Relaxed structures: O

In pure O, every O atom was replaced by S or Se. Each began in the structure of O, and the atoms and the lattice relaxed within its symmetry.

O (R-3m), spin-polarized, unstable to distortion according to a learned potential, relaxed in SCAN+rVV10 (VASP):
{"group": "R-3m", "cell": {"a": 5.153, "c": 4.079}, "sites": [["O", "6c", 0, 0, 0.3499]]}

O (R-3m), spin-polarized, unstable to distortion according to a learned potential, relaxed in vdW-DF-C09 (SIESTA):
{"group": "R-3m", "cell": {"a": 5.042, "c": 4.042}, "sites": [["O", "6c", 0, 0, 0.3469]]}

S (R-3m), unstable to distortion according to a learned potential, relaxed in r2SCAN+D3(BJ) (our DFT code) (doubtful):
{"group": "R-3m", "cell": {"a": 5.629, "c": 4.874}, "sites": [["S", "6c", 0, 0, 0.3051]]}

S (R-3m), unstable to distortion according to a learned potential, relaxed in rVV10 (our DFT code):
{"group": "R-3m", "cell": {"a": 5.706, "c": 4.886}, "sites": [["S", "6c", 0, 0, 0.3029]]}

S (R-3m), unstable to distortion according to a learned potential, relaxed in LDA (Quantum ESPRESSO):
{"group": "R-3m", "cell": {"a": 5.296, "c": 4.711}, "sites": [["S", "6c", 0, 0, 0.297]]}

S (R-3m), unstable to distortion according to a learned potential, relaxed in SCAN+rVV10 (VASP):
{"group": "R-3m", "cell": {"a": 5.614, "c": 4.869}, "sites": [["S", "6c", 0, 0, 0.3057]]}

Se (R-3m), unstable to distortion according to a learned potential, relaxed in r2SCAN+D3(BJ) (our DFT code) (doubtful):
{"group": "R-3m", "cell": {"a": 5.135, "c": 6.789}, "sites": [["Se", "6c", 0, 0, 0.1659]]}

Se (R-3m), unstable to distortion according to a learned potential, relaxed in rVV10 (our DFT code):
{"group": "R-3m", "cell": {"a": 5.236, "c": 6.946}, "sites": [["Se", "6c", 0, 0, 0.1662]]}

Se (R-3m), unstable to distortion according to a learned potential, relaxed in LDA (Quantum ESPRESSO):
{"group": "R-3m", "cell": {"a": 4.899, "c": 6.164}, "sites": [["Se", "6c", 0, 0, 0.1926]]}

Se (R-3m), unstable to distortion according to a learned potential, relaxed in SCAN+rVV10 (VASP):
{"group": "R-3m", "cell": {"a": 5.121, "c": 6.761}, "sites": [["Se", "6c", 0, 0, 0.1672]]}

Se (R-3m), unstable to distortion according to a learned potential, relaxed in vdW-DF-C09 (SIESTA):
{"group": "R-3m", "cell": {"a": 5.082, "c": 6.27}, "sites": [["Se", "6c", 0, 0, 0.1946]]}
